W6ReMo (P-4m2)

W6ReMo was modelled from W3Mo (P42/mmc; itself made from W by substitution) by making a 1 + 1 superlattice of Mo and Re (001) planes.

Method
PBE: plane-wave DFT (GPAW), gave the structure
MACE-MPA-0: machine-learned potential, relaxed for itself

Computing times, on virtual CPUs of a shared server
Method | k-points | One run
PBE (GPAW) | 7×7×7 | 3.4 min on 2 CPUs
r2SCAN (Quantum ESPRESSO) | 7×7×7 | not given
MACE-MPA-0 | n/a | under 1 s on 1 CPU
One run is the wall time to compute the 8-atom cell from scratch, at fixed geometry with those k-points, plus any analysis of its bands, orbitals and charges, which differs between methods.

The density of states is a broadened average over interpolated bands, and can be 20% or more from the value at the Fermi level itself.

Structure
The crystal is tetragonal, P-4m2 (No. 115), with a = 5.056 Å, c = 5.057 Å. Its sites are Re 1a (0, 0, 0); Mo 1d (0, 0, 1/2); W 4k (1/2, 0.250, 0.252), 2g (0, 1/2, 0.247).

Properties
Method | Formation energy (eV/atom) | Volume per atom (Å³) | Bulk modulus (GPa) | Density of states within 0.4 eV of E_F (states/eV per atom)
PBE | 0.097 | 16.16 | n/a | 0.58
MACE-MPA-0 | 0.134 | 16.08 | 308 | n/a

It has no band gap in PBE, and the states at the Fermi level are mainly W d.

Stability
At 0 K, MACE-MPA-0 finds no imaginary vibration in a supercell of 64 atoms. In PBE it is unstable against its elements.